Relaxed structures: Si8CGe7

Biaxial strain was applied to Si8CGe7 in the (001) plane. Positive strain is tensile. Indices refer to the conventional cell of the ordered crystal (C2). The atoms and the rest of the lattice relaxed, so that the only stress is the imposed one.

Si8CGe7 (C2), relaxed in PBEsol (GPAW):
{"group": "C2", "cell": {"a": 12.031, "b": 5.397, "c": 10.798, "beta": 116.48}, "sites": [["C", "2a", 0, 0.6295, 0], ["Ge", "2b", 0, 0.6213, 0.5], ["Ge", "4c", 0.0013, 0.1262, 0.7637], ["Ge", "4c", 0.2413, 0.6238, 0.3625], ["Ge", "4c", 0.2417, 0.1265, 0.1115], ["Si", "4c", 0.1076, 0.841, 0.155], ["Si", "4c", 0.1082, 0.4251, 0.948], ["Si", "4c", 0.1286, 0.3614, 0.4397], ["Si", "4c", 0.1288, 0.8705, 0.6943]]}

Si8CGe7 (C2), -0.75% biaxial strain in the (001) plane, relaxed in r2SCAN (VASP):
{"group": "C2", "cell": {"a": 11.931, "b": 5.348, "c": 10.811, "beta": 116.36}, "sites": [["C", "2a", 0, 0.6294, 0], ["Ge", "2b", 0, 0.6217, 0.5], ["Ge", "4c", 0.0011, 0.1263, 0.7629], ["Ge", "4c", 0.2418, 0.6245, 0.3633], ["Ge", "4c", 0.2426, 0.1272, 0.1129], ["Si", "4c", 0.1082, 0.8414, 0.1562], ["Si", "4c", 0.1088, 0.4226, 0.9479], ["Si", "4c", 0.1284, 0.3619, 0.4395], ["Si", "4c", 0.1286, 0.8705, 0.6936]]}

Si8CGe7 (C2), -0.75% biaxial strain in the (001) plane, relaxed in PBEsol (GPAW):
16
Lattice="6.5426 -0.0005 -0.0092 4.3505 4.8882 -0.0092 -4.3721 -1.9618 9.7182" pbc="T T T"
C 5.162 3.078 -0.009
Si 4.205 1.445 0.498
Ge 1.867 1.583 1.082
Si 5.194 4.331 1.494
Ge 5.216 0.147 2.286
Si 1.894 3.022 2.966
Ge 6.212 3.522 3.508
Si 5.231 1.527 4.259
Ge 2.994 2.057 4.85
Si 1.902 0.033 5.44
Ge -0.24 0.627 6.192
Si 3.005 3.521 6.734
Ge 2.942 -0.873 7.414
Si -0.166 1.926 8.206
Ge 4.097 2.584 8.618
Si 2.646 0.746 9.202

Si8CGe7 (C2), +0.75% biaxial strain in the (001) plane, relaxed in r2SCAN (VASP):
{"group": "C2", "cell": {"a": 12.112, "b": 5.428, "c": 10.748, "beta": 116.63}, "sites": [["C", "2b", 0, 0.6293, 0.5], ["Ge", "2a", 0, 0.6211, 0], ["Ge", "4c", 0.0008, 0.1257, 0.2627], ["Ge", "4c", 0.2424, 0.6224, 0.8636], ["Ge", "4c", 0.2425, 0.1266, 0.6126], ["Si", "4c", 0.1084, 0.8418, 0.6565], ["Si", "4c", 0.1086, 0.4229, 0.4478], ["Si", "4c", 0.1284, 0.8716, 0.1938], ["Si", "4c", 0.1285, 0.3637, 0.9397]]}

Si8CGe7 (C2), +0.75% biaxial strain in the (001) plane, relaxed in PBEsol (GPAW):
16
Lattice="6.6415 -0.0005 0.01 4.4162 4.9621 0.01 -4.4099 -1.9787 9.6116" pbc="T T T"
C 5.241 3.123 0.01
Si 4.271 1.471 0.508
Ge 1.9 1.605 1.074
Si 5.277 4.402 1.504
Ge 5.306 0.151 2.282
Si 1.932 3.079 2.944
Ge 6.329 3.571 3.5
Si 5.318 1.566 4.24
Ge 3.055 2.092 4.816
Si 1.943 0.051 5.391
Ge -0.227 0.629 6.131
Si 3.064 3.587 6.688
Ge 3.006 -0.881 7.35
Si -0.148 1.968 8.128
Ge 4.186 2.63 8.558
Si 2.709 0.77 9.124

Si8CGe7 (C2), +1.5% biaxial strain in the (001) plane, relaxed in r2SCAN (VASP):
{"group": "C2", "cell": {"a": 12.202, "b": 5.469, "c": 10.718, "beta": 116.76}, "sites": [["C", "2b", 0, 0.6293, 0.5], ["Ge", "2a", 0, 0.6208, 0], ["Ge", "4c", 0.0007, 0.1254, 0.2626], ["Ge", "4c", 0.2424, 0.1265, 0.6124], ["Ge", "4c", 0.2427, 0.6215, 0.8637], ["Si", "4c", 0.1085, 0.8419, 0.6567], ["Si", "4c", 0.1086, 0.4231, 0.4477], ["Si", "4c", 0.1283, 0.8721, 0.1938], ["Si", "4c", 0.1286, 0.3645, 0.9399]]}

Si8CGe7 (C2), +1.5% biaxial strain in the (001) plane, relaxed in PBEsol (GPAW):
16
Lattice="6.6909 -0.0005 0.0208 4.4491 4.999 0.0208 -4.4274 -1.9865 9.5592" pbc="T T T"
C 5.28 3.146 0.021
Si 4.304 1.484 0.514
Ge 1.917 1.616 1.071
Si 5.319 4.436 1.51
Ge 5.352 0.154 2.281
Si 8.643 3.107 2.955
Ge 6.387 3.596 3.499
Si 5.362 1.585 4.233
Ge 3.086 2.109 4.8
Si 1.964 0.06 5.368
Ge -0.22 0.632 6.102
Si -1.354 -1.379 6.646
Ge 3.039 -0.884 7.319
Si -0.137 1.988 8.091
Ge 4.231 2.655 8.53
Si 2.742 0.783 9.087

Si8CGe7 (C2), +1.5% biaxial strain in the (001) plane, other dimensions held, relaxed in r2SCAN (VASP):
16
Lattice="6.6856 0.0019 0.0002 4.4474 4.9918 -0.0004 -4.4543 -1.9992 9.6524" pbc="T T T"
C 5.277 3.142 0
Si 4.297 1.465 0.504
Ge 1.914 1.619 1.088
Si 5.311 4.431 1.512
Ge 5.338 0.15 2.292
Si 8.626 3.101 2.957
Ge 6.374 3.588 3.511
Si 5.343 1.582 4.245
Ge 3.069 2.101 4.826
Si 1.944 0.057 5.408
Ge -0.24 0.621 6.141
Si -1.374 -1.385 6.696
Ge 3.017 -0.893 7.361
Si -0.162 1.975 8.14
Ge 4.197 2.642 8.564
Si 2.727 0.76 9.149

Si8CGe7 (C2), +1.5% biaxial strain in the (001) plane, other dimensions held, relaxed in PBEsol (GPAW):
16
Lattice="6.6909 -0.0005 -0.0011 4.4491 4.999 -0.0014 -4.459 -2.0012 9.6643" pbc="T T T"
C 5.28 3.146 -0.001
Si 4.302 1.482 0.501
Ge 1.913 1.617 1.076
Si 5.314 4.433 1.499
Ge 5.343 0.15 2.284
Si 8.633 3.101 2.951
Ge 6.373 3.591 3.505
Si 5.349 1.577 4.25
Ge 3.07 2.102 4.831
Si 1.947 0.051 5.412
Ge -0.239 0.624 6.157
Si -1.375 -1.389 6.711
Ge 3.016 -0.895 7.378
Si -0.163 1.976 8.162
Ge 4.201 2.643 8.586
Si 2.713 0.769 9.161
